Relaxed structures: HfPt2S2Se4

In HfPt2S2Se4, every Hf atom was replaced by Ti or Zr. Each began in the structure of HfPt2S2Se4, and the atoms and the lattice relaxed within its symmetry.

HfPt2S2Se4 (P3m1), relaxed in r2SCAN+D3(BJ) (VASP):
{"group": "P3m1", "cell": {"a": 3.673, "c": 16.792}, "sites": [["Hf", "1a", 0, 0, 0.6557], ["Pt", "1a", 0, 0, 0.0097], ["Pt", "1a", 0, 0, 0.3324], ["S", "1b", "1/3", "2/3", 0.4032], ["S", "1c", "2/3", "1/3", 0.5735], ["Se", "1b", "1/3", "2/3", 0.0885], ["Se", "1b", "1/3", "2/3", 0.7516], ["Se", "1c", "2/3", "1/3", 0.255], ["Se", "1c", "2/3", "1/3", 0.9304]]}

HfPt2S2Se4 (P3m1), relaxed in vdW-DF2 (VASP):
{"group": "P3m1", "cell": {"a": 3.814, "c": 17.758}, "sites": [["Hf", "1a", 0, 0, 0.6543], ["Pt", "1a", 0, 0, 0.0074], ["Pt", "1a", 0, 0, 0.3357], ["S", "1b", "1/3", "2/3", 0.4057], ["S", "1c", "2/3", "1/3", 0.5769], ["Se", "1b", "1/3", "2/3", 0.0857], ["Se", "1b", "1/3", "2/3", 0.7467], ["Se", "1c", "2/3", "1/3", 0.2589], ["Se", "1c", "2/3", "1/3", 0.9288]]}

TiPt2S2Se4 (P3m1), relaxed in r2SCAN+D3(BJ) (VASP):
{"group": "P3m1", "cell": {"a": 3.615, "c": 16.665}, "sites": [["Pt", "1a", 0, 0, 0.003], ["Pt", "1a", 0, 0, 0.3394], ["S", "1b", "1/3", "2/3", 0.4122], ["S", "1c", "2/3", "1/3", 0.5787], ["Se", "1b", "1/3", "2/3", 0.0846], ["Se", "1b", "1/3", "2/3", 0.7468], ["Se", "1c", "2/3", "1/3", 0.2592], ["Se", "1c", "2/3", "1/3", 0.9214], ["Ti", "1a", 0, 0, 0.6547]]}

TiPt2S2Se4 (P3m1), relaxed in rev-vdW-DF2 (VASP):
{"group": "P3m1", "cell": {"a": 3.646, "c": 16.15}, "sites": [["Pt", "1a", 0, 0, 0.0037], ["Pt", "1a", 0, 0, 0.337], ["S", "1b", "1/3", "2/3", 0.4124], ["S", "1c", "2/3", "1/3", 0.5778], ["Se", "1b", "1/3", "2/3", 0.0883], ["Se", "1b", "1/3", "2/3", 0.7519], ["Se", "1c", "2/3", "1/3", 0.2539], ["Se", "1c", "2/3", "1/3", 0.9189], ["Ti", "1a", 0, 0, 0.656]]}

TiPt2S2Se4 (P3m1), relaxed in vdW-DF2 (VASP):
{"group": "P3m1", "cell": {"a": 3.755, "c": 17.661}, "sites": [["Pt", "1a", 0, 0, 0.0022], ["Pt", "1a", 0, 0, 0.341], ["S", "1b", "1/3", "2/3", 0.4127], ["S", "1c", "2/3", "1/3", 0.5823], ["Se", "1b", "1/3", "2/3", 0.0829], ["Se", "1b", "1/3", "2/3", 0.7425], ["Se", "1c", "2/3", "1/3", 0.2619], ["Se", "1c", "2/3", "1/3", 0.9217], ["Ti", "1a", 0, 0, 0.6527]]}

ZrPt2S2Se4 (P3m1), relaxed in rev-vdW-DF2 (VASP):
{"group": "P3m1", "cell": {"a": 3.711, "c": 16.26}, "sites": [["Pt", "1a", 0, 0, 0.012], ["Pt", "1a", 0, 0, 0.3292], ["S", "1b", "1/3", "2/3", 0.4022], ["S", "1c", "2/3", "1/3", 0.5698], ["Se", "1b", "1/3", "2/3", 0.0934], ["Se", "1b", "1/3", "2/3", 0.7581], ["Se", "1c", "2/3", "1/3", 0.2493], ["Se", "1c", "2/3", "1/3", 0.9298], ["Zr", "1a", 0, 0, 0.6563]]}

ZrPt2S2Se4 (P3m1), relaxed in vdW-DF2 (VASP):
{"group": "P3m1", "cell": {"a": 3.827, "c": 17.68}, "sites": [["Pt", "1a", 0, 0, 0.0074], ["Pt", "1a", 0, 0, 0.3352], ["S", "1b", "1/3", "2/3", 0.4052], ["S", "1c", "2/3", "1/3", 0.5758], ["Se", "1b", "1/3", "2/3", 0.0858], ["Se", "1b", "1/3", "2/3", 0.7488], ["Se", "1c", "2/3", "1/3", 0.2585], ["Se", "1c", "2/3", "1/3", 0.9289], ["Zr", "1a", 0, 0, 0.6544]]}

TiPt2S2Se4 (P3m1), held on the lattice of HfPt2S2Se4, relaxed in r2SCAN+D3(BJ) (VASP):
{"group": "P3m1", "cell": {"a": 3.673, "c": 16.795}, "sites": [["Pt", "1a", 0, 0, 0.0043], ["Pt", "1a", 0, 0, 0.338], ["S", "1b", "1/3", "2/3", 0.4088], ["S", "1c", "2/3", "1/3", 0.5807], ["Se", "1b", "1/3", "2/3", 0.0834], ["Se", "1b", "1/3", "2/3", 0.7451], ["Se", "1c", "2/3", "1/3", 0.2602], ["Se", "1c", "2/3", "1/3", 0.9249], ["Ti", "1a", 0, 0, 0.6545]]}

TiPt2S2Se4 (P3m1), held on the lattice of HfPt2S2Se4, relaxed in rev-vdW-DF2 (VASP):
{"group": "P3m1", "cell": {"a": 3.699, "c": 16.431}, "sites": [["Pt", "1a", 0, 0, 0.0045], ["Pt", "1a", 0, 0, 0.3355], ["S", "1b", "1/3", "2/3", 0.4084], ["S", "1c", "2/3", "1/3", 0.5812], ["Se", "1b", "1/3", "2/3", 0.0861], ["Se", "1b", "1/3", "2/3", 0.75], ["Se", "1c", "2/3", "1/3", 0.2554], ["Se", "1c", "2/3", "1/3", 0.9226], ["Ti", "1a", 0, 0, 0.6562]]}

TiPt2S2Se4 (P3m1), held on the lattice of HfPt2S2Se4, relaxed in vdW-DF2 (VASP):
{"group": "P3m1", "cell": {"a": 3.814, "c": 17.76}, "sites": [["Pt", "1a", 0, 0, 0.003], ["Pt", "1a", 0, 0, 0.34], ["S", "1b", "1/3", "2/3", 0.4101], ["S", "1c", "2/3", "1/3", 0.5842], ["Se", "1b", "1/3", "2/3", 0.0817], ["Se", "1b", "1/3", "2/3", 0.7412], ["Se", "1c", "2/3", "1/3", 0.2629], ["Se", "1c", "2/3", "1/3", 0.9243], ["Ti", "1a", 0, 0, 0.6526]]}
